RbLiTa2O6 (Fm-3m)

RbLiTa2O6 was derived from KLiTa2O6 (R32; itself made from LiNbO3 by substitution) by replacing K by Cs, then replacing Cs by Rb.

How was it computed?
Structure relaxed by PBEsol in the program VASP. Also run on that structure: the hybrid HSE06@PBE (GPAW). Relaxed separately: the machine-learned potential MACE-MPA-0+D3(BJ).

Computing times, on virtual CPUs of a shared server
Method | k-points | One run
PBEsol (VASP) | 6×6×6 | not given
r2SCAN (GPAW) | 6×6×6 | 11 min on 2 CPUs
HSE06@PBE (GPAW) | 3×3×3 | 1.7 min on 2 CPUs
MACE-MPA-0+D3(BJ) | n/a | under 1 s on 1 CPU
One run is the wall time to compute the 10-atom cell from scratch, at fixed geometry with those k-points, plus any analysis of its bands, orbitals and charges, which differs between methods.

A machine-learned potential finds that this structure, once disturbed, distorts and gains at least 39 meV per atom.

Where are the atoms?
The crystal is cubic (Fm-3m). Its primitive cell in extended XYZ format, in Å:
10
Lattice="2.8159 1.6258 4.5983 -2.8159 1.6258 4.5983 0 -3.2515 4.5983" pbc="T T T"
Li 0 0 6.897
O 0 -1.626 2.299
O -1.408 0.813 2.299
O 0 1.626 4.598
O -1.408 -0.813 4.598
O 1.408 -0.813 4.598
O 1.408 0.813 2.299
Rb 0 0 0
Ta 0 0 3.449
Ta 0 0 10.346

What does the calculation predict?
Property | Method and value
Band gap (eV) | PBEsol gives 2.13, HSE06@PBE gives 3.99
Formation energy (eV/atom) | PBEsol gives −2.653, MACE-MPA-0+D3(BJ) gives −2.762
Volume per atom (Å³) | PBEsol gives 12.63, MACE-MPA-0+D3(BJ) gives 12.78
Bulk modulus (GPa) | PBEsol gives 205, MACE-MPA-0+D3(BJ) gives 190

In PBEsol the gap is direct; the valence edge is mainly O p; the conduction edge is mainly Ta d.

What is known of its stability?
At 0 K, PBEsol finds it unstable, with imaginary vibration at the zone centre (down to 205i cm⁻¹).